Relaxed structures: CdZn5S3Se3

Biaxial strain was applied to CdZn5S3Se3 in the (100) plane. Positive strain is tensile. Indices refer to the conventional cell of the ordered crystal (Cm). The atoms and the rest of the lattice relaxed, so that the only stress is the imposed one.

CdZn5S3Se3 (Cm), relaxed in LDA (VASP):
{"group": "Cm", "cell": {"a": 19.342, "b": 3.881, "c": 6.756, "beta": 96.75}, "sites": [["Cd", "2a", 0.3353, 0, 0.1105], ["S", "2a", 0.1223, 0.5, 0.5457], ["S", "2a", 0.126, 0, 0.0364], ["S", "2a", 0.46, 0.5, 0.6528], ["Se", "2a", 0.2824, 0.5, 0.2821], ["Se", "2a", 0.2886, 0, 0.744], ["Se", "2a", 0.4684, 0, 0.1565], ["Zn", "2a", 0.0021, 0.5, 0.5143], ["Zn", "2a", 0.006, 0, 0.9867], ["Zn", "2a", 0.157, 0.5, 0.2228], ["Zn", "2a", 0.1625, 0, 0.7171], ["Zn", "2a", 0.3395, 0.5, 0.6142]]}

CdZn5S3Se3 (Cm), -1.5% biaxial strain in the (100) plane, relaxed in LDA (VASP):
{"group": "Cm", "cell": {"a": 19.535, "b": 3.823, "c": 6.654, "beta": 96.58}, "sites": [["Cd", "2a", 0.1631, 0.5, 0.888], ["S", "2a", 0.0409, 0, 0.3478], ["S", "2a", 0.3748, 0.5, 0.9642], ["S", "2a", 0.3784, 0, 0.4544], ["Se", "2a", 0.032, 0.5, 0.8435], ["Se", "2a", 0.2122, 0.5, 0.2555], ["Se", "2a", 0.2188, 0, 0.7187], ["Zn", "2a", 0.1601, 0, 0.3861], ["Zn", "2a", 0.3367, 0.5, 0.2827], ["Zn", "2a", 0.3426, 0, 0.7769], ["Zn", "2a", 0.4933, 0.5, 0.0141], ["Zn", "2a", 0.4972, 0, 0.4847]]}

CdZn5S3Se3 (Cm), +1.5% biaxial strain in the (100) plane, relaxed in LDA (VASP):
{"group": "Cm", "cell": {"a": 19.152, "b": 3.939, "c": 6.857, "beta": 96.94}, "sites": [["Cd", "2a", 0.1663, 0.5, 0.8904], ["S", "2a", 0.0392, 0, 0.3467], ["S", "2a", 0.3733, 0.5, 0.9634], ["S", "2a", 0.377, 0, 0.4543], ["Se", "2a", 0.0312, 0.5, 0.8435], ["Se", "2a", 0.2106, 0.5, 0.2559], ["Se", "2a", 0.2165, 0, 0.7171], ["Zn", "2a", 0.1611, 0, 0.3854], ["Zn", "2a", 0.3383, 0.5, 0.2832], ["Zn", "2a", 0.3434, 0, 0.7777], ["Zn", "2a", 0.4949, 0.5, 0.0128], ["Zn", "2a", 0.4985, 0, 0.4864]]}

CdZn5S3Se3 (Cm), +3% biaxial strain in the (100) plane, relaxed in LDA (VASP):
{"group": "Cm", "cell": {"a": 18.97, "b": 3.997, "c": 6.958, "beta": 97.12}, "sites": [["Cd", "2a", 0.1677, 0.5, 0.8909], ["S", "2a", 0.0385, 0, 0.3461], ["S", "2a", 0.3726, 0.5, 0.9634], ["S", "2a", 0.3763, 0, 0.4543], ["Se", "2a", 0.0306, 0.5, 0.8434], ["Se", "2a", 0.2097, 0.5, 0.2555], ["Se", "2a", 0.2154, 0, 0.7167], ["Zn", "2a", 0.1618, 0, 0.3853], ["Zn", "2a", 0.3389, 0.5, 0.2837], ["Zn", "2a", 0.3438, 0, 0.7783], ["Zn", "2a", 0.4956, 0.5, 0.0124], ["Zn", "2a", 0.4992, 0, 0.4868]]}

CdZn5S3Se3 (Cm), +3% biaxial strain in the (100) plane, other dimensions held, relaxed in LDA (VASP):
{"group": "Cm", "cell": {"a": 19.35, "b": 3.997, "c": 6.958, "beta": 96.96}, "sites": [["Cd", "2a", 0.1667, 0.5, 0.8905], ["S", "2a", 0.0392, 0, 0.3461], ["S", "2a", 0.3735, 0.5, 0.9634], ["S", "2a", 0.3769, 0, 0.4547], ["Se", "2a", 0.0315, 0.5, 0.8437], ["Se", "2a", 0.2104, 0.5, 0.2553], ["Se", "2a", 0.2159, 0, 0.7174], ["Zn", "2a", 0.1615, 0, 0.3855], ["Zn", "2a", 0.3383, 0.5, 0.2834], ["Zn", "2a", 0.3428, 0, 0.778], ["Zn", "2a", 0.495, 0.5, 0.0118], ["Zn", "2a", 0.4984, 0, 0.4868]]}
